Relaxed structures: Hf2TiSiO8

In Hf2TiSiO8, every Ti atom was replaced by Ge, Zr, Nb or Sn. Each began in the structure of Hf2TiSiO8, and the atoms and the lattice relaxed within its symmetry.

Hf2ZrSiO8 (Cmm2), relaxed in PBE (VASP):
{"group": "Cmm2", "cell": {"a": 6.663, "b": 6.667, "c": 6.236}, "sites": [["Hf", "2a", 0, 0, 0.2506], ["Hf", "2b", 0, 0.5, 0.5103], ["O", "4d", 0.1826, 0, 0.9704], ["O", "4d", 0.1843, 0, 0.5286], ["O", "4e", 0, 0.2807, 0.7483], ["O", "4e", 0, 0.3064, 0.2527], ["Si", "2a", 0, 0, 0.749], ["Zr", "2b", 0, 0.5, 0.9902]]}

Hf2NbSiO8 (Cmm2), relaxed in PBE (VASP):
{"group": "Cmm2", "cell": {"a": 6.598, "b": 6.678, "c": 6.135}, "sites": [["Hf", "2a", 0, 0, 0.251], ["Hf", "2b", 0, 0.5, 0.5157], ["Nb", "2b", 0, 0.5, 0.9852], ["O", "4d", 0.1847, 0, 0.529], ["O", "4d", 0.1914, 0, 0.9718], ["O", "4e", 0, 0.2748, 0.7541], ["O", "4e", 0, 0.3069, 0.2449], ["Si", "2a", 0, 0, 0.7485]]}

Hf2NbSiO8 (Cmm2), held on the lattice of Hf2TiSiO8, relaxed in PBE (VASP):
{"group": "Cmm2", "cell": {"a": 6.545, "b": 6.599, "c": 6.093}, "sites": [["Hf", "2a", 0, 0, 0.2511], ["Hf", "2b", 0, 0.5, 0.5162], ["Nb", "2b", 0, 0.5, 0.9846], ["O", "4d", 0.1851, 0, 0.5291], ["O", "4d", 0.1918, 0, 0.9716], ["O", "4e", 0, 0.2731, 0.7541], ["O", "4e", 0, 0.3074, 0.2448], ["Si", "2a", 0, 0, 0.7487]]}
